Crystal record: ZrSiCSn (Pmn21)

ZrSiCSn was derived from GeSiCSn (Pmn21; itself made from SiC by substitution) by replacing Ge by Zr.

How was it computed?
The geometry is from PBEsol (Quantum ESPRESSO, 60 Ry cutoff) under symmetry constraints. Single-point runs followed with r2SCAN (VASP). Values from the machine-learned potential MACE-MPA-0 follow a separate relaxation.

Computing times, on virtual CPUs of a shared server
Method | k-points | One run
PBEsol (Quantum ESPRESSO) | 12×4×7 | 2.5 min on 8 CPUs
r2SCAN (VASP) | 12×4×7 | not given
MACE-MPA-0 | n/a | under 1 s on 1 CPU
One run is the wall time to compute the 8-atom cell from scratch, at fixed geometry with those k-points, plus any analysis of its bands, orbitals and charges, which differs between methods.

The cell's proportions changed by 23% as it relaxed. The density of states is a broadened average over interpolated bands, and can be 20% or more from the value at the Fermi level itself. The formation energy's elemental references include diamond-cubic C.

Where are the atoms?
Orthorhombic, Pmn21 (No. 31), with a = 3.214 Å, b = 9.320 Å, c = 4.453 Å
C 2a (0, 0.935, 0.064)
Si 2a (0, 0.088, 0.788)
Zr 2a (0, 0.408, 0.834)
Sn 2a (0, 0.729, 0.814)

What is known of its stability?
At 0 K, MACE-MPA-0 finds no imaginary vibration in a supercell of 64 atoms. In PBEsol it is unstable against its elements.

What does the calculation predict?
Method | Formation energy (eV/atom) | Volume per atom (Å³) | Bulk modulus (GPa) | Density of states at E_F (states/eV per atom)
PBEsol | 0.038 | 16.67 | n/a | 0.56
MACE-MPA-0 | −0.005 | 16.80 | 88 | n/a
r2SCAN | n/a | n/a | n/a | 0.49

It has no band gap in PBEsol.